KNaC2 (Pmmn)

This crystal was modelled from RbNaC2 (Pmmn) by replacing Rb by K.

How was it computed?
The geometry is from HSE06 (our DFT code, 420 eV cutoff) under symmetry constraints. Single-point runs followed with G0W0@HSE06 (VASP). Values from r2SCAN (our DFT code) follow a separate relaxation.

Computing times, on virtual CPUs of a shared AMD EPYC server
Method | k-points | One run
HSE06 (our DFT code) | 6×5×4 | 60 s on 2 CPUs
r2SCAN (our DFT code) | 6×5×4 | 30 s on 1 CPU
r2SCAN+D3(BJ) (our DFT code) | 6×5×4 | 15 s on 1 CPU
SCAN+rVV10 (VASP) | 6×5×4 | not given
DD-RSH-CAM (VASP) | 3×3×2 | not given
G0W0@HSE06 (VASP) | 3×3×2 | not given
evGW0@r2SCAN (VASP) | 3×3×2 | not given
RPA@r2SCAN (VASP) | n/a | not given
G0W0+BSE (VASP) | 7×6×4 | not given
One run is the wall time to compute the 8-atom cell from scratch, at fixed geometry with those k-points, plus any analysis of its bands, orbitals and charges, which differs between methods. One run of DD-RSH-CAM (VASP) leaves out the run for its permittivity. The time of a method with +BSE in its name includes its semilocal bands and screening, but not the run whose gap it borrows. The RPA's time for a cell covers about twenty starts of its program, on the primitive cell and several k-meshes, which count as one run.

The G0W0@HSE06 k-mesh misses a band edge, which was reached by a step of 0.16 eV along the r2SCAN bands. The formation energy's elemental references include diamond-cubic C.

Where are the atoms?
The crystal is orthorhombic (Pmmn). Its primitive cell in extended XYZ format, in Å:
8
Lattice="4.332 0 0 0 5.3578 0 0 0 6.9348" pbc="T T T"
C 0 4.731 4.946
C 2.166 3.305 1.989
C 0 0.627 4.946
C 2.166 2.052 1.989
Na 0 2.679 3.362
Na 2.166 0 3.573
K 0 0 0.99
K 2.166 2.679 5.944

What does the calculation predict?
Method | Band gap (eV) | Formation energy (eV/atom) | Volume per atom (Å³) | Harmonic-mean electron mass (m_e)
HSE06 | 5.31 | 0.195 | 20.12 | n/a
G0W0@HSE06 | 6.98 | n/a | n/a | n/a
r2SCAN | 4.39 | 0.055 | 19.95 | 0.960

In HSE06 the gap is indirect. The self-consistent evGW0@r2SCAN in the program VASP gives a band gap of 7.08 eV. LDA+SOC in our DFT code disagrees on the volume per atom, giving 18.40 Å³. Excitons were added by the Bethe-Salpeter equation (G0W0+BSE, in VASP), on PBEsol bands moved rigidly to the gap of G0W0@HSE06. In tests, such excitons' binding energies lay up to 35% above those of published calculations. The ions are held still. In a polar crystal their screening weakens the real binding, at times severalfold if it is well under 1 eV. The equation's k-mesh and limited bands can put its refractive index 5% off, or 10% near the absorption edge. Too narrow a borrowed gap puts the excitons too low by as much, and an index too high. In G0W0+BSE, the lowest direct exciton's binding energy is 1.82 eV, the lowest bright exciton's energy is 5.95 eV and the mean refractive index at 589 nm is 1.67. The binding energy counts from the smallest direct gap, and that exciton is dark or weak.

What has been measured?
A sample of this composition has been made, with a cell that fits Pnma (Billetter, 2010).

What is known of its stability?
At 0 K, HSE06 finds no imaginary vibration at the zone centre. In HSE06 it is unstable against its elements. The RPA's numerical error is about 5 meV per atom in a crystal with a clear gap and 15 in one without, or at times three times that, so it doesn't resolve smaller differences. In RPA@r2SCAN (VASP), at the HSE06 geometry, this crystal's formation energy from the elements is 0.025 eV/atom.